Crystal record: FeNiCl4 (C2/m)

The starting structure is that of NiCl2 (R-3m), with half of the Ni replaced by Fe in one ordered arrangement.

How was it computed?
VASP relaxed the cell in rev-vdW-DF2, with PBE PAW potentials (Cl, Fe, Ni), a 450 eV cutoff, Gaussian smearing of 0.02 eV.

Computing times, on virtual CPUs of a shared server
Method | k-points | One run
rev-vdW-DF2 (VASP) | 8×8×4 | 3.2 min on 12 CPUs
One run is the wall time to compute the 6-atom cell from scratch, at fixed geometry with those k-points, plus any analysis of its bands, orbitals and charges, which differs between methods.

rev-vdW-DF2 often misses the gap of magnetic compounds like this one. The spins were started parallel, and another order may lie lower.

Where are the atoms?
The crystal is monoclinic, C2/m (No. 12), with a = 11.631 Å, b = 3.469 Å, c = 6.057 Å, β = 100.2°. Its sites are Cl 4i (0.3805, 0, 0.133), 4i (0.1160, 0, 0.375); Fe 2a (0, 0, 0); Ni 2d (0, 1/2, 1/2). Fe has 6 Cl at 2.43 to 2.45 Å; Ni has 6 Cl at 2.40 Å.

What does the calculation predict?
Property | rev-vdW-DF2
Formation energy (eV/atom) | −0.792
Spin moment per atom (μB) | 1.00
Volume per atom (Å³) | 20.05

It has no band gap in rev-vdW-DF2.